Relaxed structures: GeO2

In GeO2, every O atom was replaced by S, Se or Te. Each began in the structure of GeO2, and the atoms and the lattice relaxed within its symmetry.

GeS2 (P42/mnm), unstable to distortion according to a learned potential, relaxed in PBE (Quantum ESPRESSO):
{"group": "P4_2/mnm", "cell": {"a": 6.008, "c": 3.465}, "sites": [["Ge", "2a", 0, 0, 0], ["S", "4f", 0.1869, 0.8131, 0.5]]}

GeSe2 (P42/mnm), unstable to distortion according to a learned potential, relaxed in PBE (Quantum ESPRESSO):
{"group": "P4_2/mnm", "cell": {"a": 6.202, "c": 3.81}, "sites": [["Ge", "2a", 0, 0, 0], ["Se", "4f", 0.1951, 0.8049, 0.5]]}

GeTe2 (P42/mnm), unstable to distortion according to a learned potential, relaxed in PBE (Quantum ESPRESSO) (doubtful):
{"group": "P4_2/mnm", "cell": {"a": 6.699, "c": 4.206}, "sites": [["Ge", "2a", 0, 0, 0], ["Te", "4f", 0.2006, 0.7994, 0.5]]}
